Computed properties of Zn3InFeO6 (R3m)

The starting structure is a calculated one, made by putting other elements into a structure from the Materials Project or the Crystallography Open Database and relaxing it with the learned potential PET-OMat.

How was it computed?
The geometry is from PBEsol (Quantum ESPRESSO, 50 Ry cutoff) under symmetry constraints. Values from the machine-learned potential PET-OMat-S and r2SCAN (VASP) follow a separate relaxation.

Computing times, on virtual CPUs of a shared Intel Xeon server
Method | k-points | One run
PBEsol (Quantum ESPRESSO) | 11×11×11 | 10 min on 16 CPUs
r2SCAN (VASP) | 11×11×11 | not given
PET-OMat-S | n/a | under 1 s on 1 CPU
One run is the wall time to compute the 11-atom cell from scratch, at fixed geometry with those k-points, plus any analysis of its bands, orbitals and charges, which differs between methods.

PBEsol often misses the gap of magnetic compounds like this one. The spins were started parallel, and another order may lie lower.

Where are the atoms?
data_Zn3InFeO6
_symmetry_space_group_name_H-M 'R3m'
_symmetry_Int_Tables_number 160
_cell_length_a 3.264
_cell_length_b 3.264
_cell_length_c 41.175
_cell_angle_alpha 90
_cell_angle_beta 90
_cell_angle_gamma 120
loop_
_atom_site_label
_atom_site_fract_x
_atom_site_fract_y
_atom_site_fract_z
O1 0 0 0.0629
O2 0 0 0.1719
O3 0 0 0.3496
O4 0 0 0.4429
O5 0 0 0.5678
O6 0 0 0.9542
Fe1 0 0 0.3962
Zn1 0 0 0.0016
Zn2 0 0 0.124
Zn3 0 0 0.5203
In1 0 0 0.2609

What does the calculation predict?
Property | Method and value
Formation energy (eV/atom) | PBEsol gives −1.459
Spin moment per atom (μB) | PBEsol gives 0.25, r2SCAN gives 0.45
Volume per atom (Å³) | PBEsol gives 11.51, PET-OMat-S gives 12.44
Bulk modulus (GPa) | PET-OMat-S gives 139

It has no band gap in PBEsol, and the states at the Fermi level are mainly Fe d. PBEsol+DMFT in the program w2dynamics has no result, as its moments came out too far above those with which the cell was relaxed.

What is known of its stability?
At 0 K, PET-OMat-S finds no imaginary vibration in a supercell of 44 atoms.